Crystal record: Hf2Ta4Si3Ge (Amm2)

This crystal was built from HfTa2Si2 (P4/mbm) by replacing 25% of the Si by Ge in an ordered pattern.

How was it computed?
r2SCAN: meta-GGA DFT (our DFT code), gave the structure
PET-MAD-S 1.6: machine-learned potential, relaxed for itself

Computing times, on virtual CPUs of a shared AMD EPYC server
Method | k-points | One run
r2SCAN (our DFT code) | 5×5×9 | 2 min on 1 CPU
MS2 (GPAW) | 5×5×9 | not given
PET-MAD-S 1.6 | n/a | under 1 s on 1 CPU
One run is the wall time to compute the 10-atom cell from scratch, at fixed geometry with those k-points, plus any analysis of its bands, orbitals and charges, which differs between methods.

The density of states is a broadened average over interpolated bands, and can be 20% or more from the value at the Fermi level itself.

Where are the atoms?
The crystal is orthorhombic (Amm2). Its primitive cell in POSCAR format:
Hf2Ta4Si3Ge
1.0
6.8566 0.0098 0
0.0098 6.8566 0
0 0 3.4943
Ge Si Hf Ta
1 3 2 4
Direct
0.3724 0.8724 0
0.6279 0.1279 0
0.1246 0.3737 0
0.8737 0.6246 0
0.9984 0.0004 0
0.5004 0.4984 0
0.164 0.664 0.5
0.8305 0.3305 0.5
0.3314 0.1768 0.5
0.6768 0.8314 0.5

What does the calculation predict?
Property | Method and value
Formation energy (eV/atom) | r2SCAN gives −0.639, PET-MAD-S 1.6 gives −0.639
Volume per atom (Å³) | r2SCAN gives 16.43, PET-MAD-S 1.6 gives 16.45
Bulk modulus (GPa) | r2SCAN gives 196, PET-MAD-S 1.6 gives 165
Density of states within 0.4 eV of E_F (states/eV per atom) | r2SCAN gives 0.27
Shear modulus (GPa) | r2SCAN gives 127, PET-MAD-S 1.6 gives 106
Debye temperature from elasticity (K) | r2SCAN gives 414, PET-MAD-S 1.6 gives 378

It has no band gap in r2SCAN, and the states at the Fermi level are mainly Ta d and Hf d.

What is known of its stability?
At 0 K, PBEsol in our DFT code finds no imaginary vibration at the zone centre.